TbCdAs (P-6m2)

TbCdAs was modelled from TbInAs (P-6m2; itself made from TbSi2 by substitution) by replacing In by Cd.

Structure relaxed by PBEsol in the program VASP. Relaxed separately: the machine-learned potential MACE-MPA-0.

Computing times, on virtual CPUs of a shared Intel Xeon server
Method | k-points | One run
PBEsol (VASP) | 9×9×9 | 1.9 min on 2 CPUs
MACE-MPA-0 | n/a | under 1 s on 1 CPU
One run is the wall time to compute the 3-atom cell from scratch, at fixed geometry with those k-points, plus any analysis of its bands, orbitals and charges, which differs between methods.

A machine-learned potential finds that this structure, once disturbed, distorts and gains at least 154 meV per atom. PBEsol: Without U the 4f levels lie too near the Fermi level. The Fermi velocity is from interpolated bands, which at times puts it 10 to 20% too low. The density of states is a broadened average over interpolated bands, and can be 20% or more from the value at the Fermi level itself. The spins were started parallel, and another order may lie lower.

Property | PBEsol | MACE-MPA-0
Formation energy (eV/atom) | −0.563 | −0.512
Spin moment per atom (μB) | 1.95 | n/a
Volume per atom (Å³) | 22.55 | 23.22
Density of states at E_F (states/eV per atom) | 2.89 | n/a
Mean Fermi velocity (10⁵ m/s) | 0.6 | n/a

It has no band gap in PBEsol, and the states at the Fermi level are mainly Tb f. With 12×12×12 k-points in place of 9×9×9, PBEsol gives a density of states at E_F of 4.33 states/eV per atom. All-electron PBEsol in the program FLEUR disagrees on the density of states at E_F, giving 5.27 states/eV per atom. Local-orbital LDA in the program PySCF disagrees on the density of states at E_F, giving 1.96 states/eV per atom.

At 0 K, MACE-MPA-0 finds it unstable against strain.

{"space_group": "P-6m2 (No. 187)", "abc_angstrom": [4.51, 4.51, 3.841], "angles": [90, 90, 120], "sites": [["As", "1b", 0, 0, 0.5], ["Cd", "1d", 0.3333, 0.6667, 0.5], ["Tb", "1e", 0.6667, 0.3333, 0]]}